Sc3Cu3Se4S2 (Cm)

Sc3Cu3Se4S2 was built from ScCuSe2 (P3m1) by replacing 33.3% of the Se by S in an ordered pattern.

Method
We optimised the atoms and lattice with plane-wave HSE06 in our DFT code, keeping the symmetry. For comparison we relaxed it with r2SCAN (our DFT code) and the machine-learned potential MACE-MPA-0.

Computing times, on virtual CPUs of a shared Intel Xeon server
Method | k-points | One run
HSE06 (our DFT code) | 3×3×3 | 1.9 min on 2 CPUs
r2SCAN (our DFT code) | 4×5×5 | 2.6 min on 1 CPU
MACE-MPA-0 | n/a | under 1 s on 1 CPU
One run is the wall time to compute the 12-atom cell from scratch, at fixed geometry with those k-points, plus any analysis of its bands, orbitals and charges, which differs between methods. Semilocal runs correct the energies, forces and stresses of HSE06 (our DFT code) for a coarse k-mesh, and a single run's time leaves them out.

The formation energy's elemental references include the S8 molecule. The HSE06 k-mesh is coarse, which can put its gap about 0.05 eV off.

Structure
The crystal is monoclinic (Cm). Its primitive cell in extended XYZ format, in Å:
12
Lattice="0.0052 -0.003 6.2806 0.002 6.6855 -0.0033 -5.7888 -3.3445 -0.0033" pbc="T T T"
Sc -5.75 -1.072 2.475
Sc -3.877 2.172 2.475
Sc -1.946 -1.105 2.49
Cu -5.778 3.194 0.013
Cu -3.989 0.074 6.079
Cu -1.796 3.408 0.016
Se 0.002 0.007 3.902
Se -1.934 3.337 3.899
Se -3.855 -2.209 0.846
Se -1.944 1.1 0.846
S -3.858 -0.002 3.8
S -5.765 1.099 0.968

Properties
Property | HSE06 | r2SCAN | MACE-MPA-0
Band gap (eV) | 1.75 | 0.94 | n/a
Formation energy (eV/atom) | −1.388 | −1.365 | −1.163
Volume per atom (Å³) | 20.25 | 19.94 | 20.34
Bulk modulus (GPa) | 74 | 80 | 70
Harmonic-mean hole mass (m_e) | n/a | 0.45 | n/a
Shear modulus (GPa) | 32 | 35 | 30

In HSE06 the gap is indirect. VdW-DF2 in the program VASP disagrees on the volume per atom, giving 22.14 Å³.

Stability
At 0 K, PBEsol in our DFT code finds no imaginary vibration at the zone centre. Its HSE06 energy of mixing from ScCuSe2 and ScCuS2 in the P3m1 structure is +4 meV/atom.